Relaxed structures: ReCr2O6

Films of ReCr2O6 with (100) faces were cut to different thicknesses. Each has the bulk's composition, and bare surfaces. The in-plane lattice was held at the bulk's, and all atoms relaxed.

The (100) surface of ReCr2O6 (P42/mnm), 4.5 Å film, spin-polarized, relaxed in r2SCAN:
18
Lattice="4.5168 0 0 0 9.0113 0 0 0 17.0347" pbc="T T F"
O 3.708 1.429 6.492
O 3.673 4.506 6.51
O 3.708 7.582 6.492
Re 4.28 0 7.431
Cr 4.333 3.056 7.41
Cr 4.333 5.955 7.41
O 1.018 1.409 8.075
O 1.029 4.506 8.078
O 1.018 7.602 8.075
O 3.287 0 8.956
O 3.276 3.097 8.96
O 3.276 5.914 8.96
Cr 2.075 1.45 9.625
Re 2.021 4.506 9.604
Cr 2.075 7.562 9.625
O 1.414 0 10.525
O 1.45 3.076 10.543
O 1.45 5.935 10.543

The (100) surface of ReCr2O6 (P42/mnm), 4.5 Å film, spin-polarized, relaxed in PBEsol:
18
Lattice="4.4926 0 0 0 8.9619 0 0 0 17.0347" pbc="T T F"
O 3.731 1.466 6.437
O 3.731 7.496 6.437
O 3.711 4.481 6.541
Re 4.262 0 7.353
Cr 4.314 3.04 7.446
Cr 4.314 5.922 7.446
O 0.957 1.435 8.129
O 0.957 7.527 8.129
O 0.977 4.481 8.169
O 3.223 0 8.866
O 3.204 3.046 8.906
O 3.204 5.916 8.906
Cr 2.068 1.441 9.589
Cr 2.068 7.521 9.589
Re 2.016 4.481 9.681
O 1.465 0 10.494
O 1.485 3.015 10.598
O 1.485 5.947 10.598

The (100) surface of ReCr2O6 (P42/mnm), 6.7 Å film, spin-polarized, relaxed in r2SCAN:
27
Lattice="4.5168 0 0 0 9.0113 0 0 0 19.281" pbc="T T F"
O 3.864 1.397 6.435
O 3.864 7.614 6.435
O 3.85 4.506 6.464
Cr 4.491 3.049 7.364
Cr 4.491 5.962 7.364
Re 4.391 0 7.469
O 1.051 1.416 8.113
O 1.051 7.596 8.113
O 1.03 4.506 8.238
O 3.208 0 8.81
O 3.232 3.015 8.793
O 3.232 5.996 8.793
Cr 2.258 1.557 9.64
Re 2.258 4.506 9.64
Cr 2.258 7.454 9.64
O 1.309 0 10.471
O 1.285 3.015 10.488
O 1.285 5.996 10.488
O 3.487 4.506 11.043
O 3.465 1.416 11.168
O 3.465 7.596 11.168
Re 0.126 0 11.812
Cr 0.026 3.049 11.917
Cr 0.026 5.962 11.917
O 0.652 1.397 12.846
O 0.667 4.506 12.817
O 0.652 7.614 12.846

The (100) surface of ReCr2O6 (P42/mnm), 6.7 Å film, spin-polarized, relaxed in PBEsol:
27
Lattice="4.4926 0 0 0 8.9619 0 0 0 19.281" pbc="T T F"
O 3.842 1.424 6.446
O 3.842 7.538 6.446
O 3.888 4.481 6.478
Re 4.38 0 7.448
Cr 4.456 3.029 7.392
Cr 4.456 5.933 7.392
O 1.038 1.44 8.137
O 1.038 7.522 8.137
O 1.008 4.481 8.218
O 3.196 0 8.818
O 3.219 2.999 8.781
O 3.219 5.963 8.781
Cr 2.246 1.549 9.64
Re 2.246 4.481 9.64
Cr 2.246 7.413 9.64
O 1.296 0 10.463
O 1.273 2.999 10.5
O 1.273 5.963 10.5
O 3.454 1.44 11.144
O 3.484 4.481 11.063
O 3.454 7.522 11.144
Re 0.112 0 11.833
Cr 0.036 3.029 11.889
Cr 0.036 5.933 11.889
O 0.651 1.424 12.835
O 0.605 4.481 12.803
O 0.651 7.538 12.835
